Relaxed structures: Ta2Ir5Co

Biaxial strain was applied to Ta2Ir5Co in the (001) plane. Positive strain is tensile. Indices refer to the conventional cell of the ordered crystal (Amm2). On the hexagonal axes of the simpler crystal in which Co and Ir aren't told apart, (001) is of the type {10-10}. The atoms and the rest of the lattice relaxed, so that the only stress is the imposed one.

Ta2Ir5Co (Amm2), -1% biaxial strain in the (001) plane, relaxed in r2SCAN (VASP):
{"group": "Amm2", "cell": {"a": 4.373, "b": 5.455, "c": 9.571}, "sites": [["Co", "2a", 0, 0, 0.4957], ["Ir", "2b", 0.5, 0, 0.1706], ["Ir", "4d", 0, 0.2472, 0.2521], ["Ir", "4e", 0.5, 0.2418, 0.4184], ["Ta", "2a", 0, 0, 0.0005], ["Ta", "2b", 0.5, 0, 0.6632]]}

Ta2Ir5Co (Amm2), -1% biaxial strain in the (001) plane, relaxed in PBEsol (VASP):
{"group": "Amm2", "cell": {"a": 4.351, "b": 5.425, "c": 9.528}, "sites": [["Co", "2a", 0, 0, 0.4965], ["Ir", "2b", 0.5, 0, 0.1704], ["Ir", "4d", 0, 0.2472, 0.2524], ["Ir", "4e", 0.5, 0.2418, 0.418], ["Ta", "2a", 0, 0, 0.0006], ["Ta", "2b", 0.5, 0, 0.6629]]}

Ta2Ir5Co (Amm2), -0.5% biaxial strain in the (001) plane, relaxed in r2SCAN (VASP):
{"group": "Amm2", "cell": {"a": 4.395, "b": 5.483, "c": 9.537}, "sites": [["Co", "2a", 0, 0, 0.4958], ["Ir", "2b", 0.5, 0, 0.1706], ["Ir", "4d", 0, 0.2469, 0.2519], ["Ir", "4e", 0.5, 0.2415, 0.4185], ["Ta", "2a", 0, 0, 0.0001], ["Ta", "2b", 0.5, 0, 0.6639]]}

Ta2Ir5Co (Amm2), -0.5% biaxial strain in the (001) plane, relaxed in PBEsol (VASP):
{"group": "Amm2", "cell": {"a": 4.373, "b": 5.452, "c": 9.494}, "sites": [["Co", "2a", 0, 0, 0.4965], ["Ir", "2b", 0.5, 0, 0.1705], ["Ir", "4d", 0, 0.2469, 0.2522], ["Ir", "4e", 0.5, 0.2415, 0.418], ["Ta", "2a", 0, 0, 0.0001], ["Ta", "2b", 0.5, 0, 0.6636]]}

Ta2Ir5Co (Amm2), +0.5% biaxial strain in the (001) plane, relaxed in r2SCAN (VASP):
{"group": "Amm2", "cell": {"a": 4.439, "b": 5.538, "c": 9.472}, "sites": [["Co", "2a", 0, 0, 0.4958], ["Ir", "2b", 0.5, 0, 0.1707], ["Ir", "4d", 0, 0.2462, 0.2516], ["Ir", "4e", 0.5, 0.241, 0.4186], ["Ta", "2a", 0, 0, 0.9993], ["Ta", "2b", 0.5, 0, 0.665]]}

Ta2Ir5Co (Amm2), +0.5% biaxial strain in the (001) plane, relaxed in PBEsol (VASP):
{"group": "Amm2", "cell": {"a": 4.417, "b": 5.507, "c": 9.43}, "sites": [["Co", "2a", 0, 0, 0.4965], ["Ir", "2b", 0.5, 0, 0.1705], ["Ir", "4d", 0, 0.2462, 0.2518], ["Ir", "4e", 0.5, 0.2411, 0.4182], ["Ta", "2a", 0, 0, 0.9994], ["Ta", "2b", 0.5, 0, 0.6647]]}

Ta2Ir5Co (Amm2), +1% biaxial strain in the (001) plane, relaxed in r2SCAN (VASP):
{"group": "Amm2", "cell": {"a": 4.461, "b": 5.565, "c": 9.442}, "sites": [["Co", "2a", 0, 0, 0.4958], ["Ir", "2b", 0.5, 0, 0.1707], ["Ir", "4d", 0, 0.2459, 0.2514], ["Ir", "4e", 0.5, 0.2408, 0.4187], ["Ta", "2a", 0, 0, 0.999], ["Ta", "2b", 0.5, 0, 0.6656]]}

Ta2Ir5Co (Amm2), +1% biaxial strain in the (001) plane, relaxed in PBEsol (VASP):
{"group": "Amm2", "cell": {"a": 4.439, "b": 5.534, "c": 9.4}, "sites": [["Co", "2a", 0, 0, 0.4965], ["Ir", "2b", 0.5, 0, 0.1705], ["Ir", "4d", 0, 0.2459, 0.2516], ["Ir", "4e", 0.5, 0.2408, 0.4183], ["Ta", "2a", 0, 0, 0.999], ["Ta", "2b", 0.5, 0, 0.6653]]}

Ta2Ir5Co (Amm2), +1% biaxial strain in the (001) plane, other dimensions held, relaxed in r2SCAN (VASP):
{"group": "Amm2", "cell": {"a": 4.461, "b": 5.565, "c": 9.504}, "sites": [["Co", "2a", 0, 0, 0.4956], ["Ir", "2b", 0.5, 0, 0.1707], ["Ir", "4d", 0, 0.246, 0.2516], ["Ir", "4e", 0.5, 0.2409, 0.4186], ["Ta", "2a", 0, 0, 0.9992], ["Ta", "2b", 0.5, 0, 0.6652]]}

Ta2Ir5Co (Amm2), +1% biaxial strain in the (001) plane, other dimensions held, relaxed in PBEsol (VASP):
{"group": "Amm2", "cell": {"a": 4.439, "b": 5.534, "c": 9.461}, "sites": [["Co", "2a", 0, 0, 0.4963], ["Ir", "2b", 0.5, 0, 0.1705], ["Ir", "4d", 0, 0.246, 0.2518], ["Ir", "4e", 0.5, 0.2409, 0.4182], ["Ta", "2a", 0, 0, 0.9993], ["Ta", "2b", 0.5, 0, 0.6649]]}
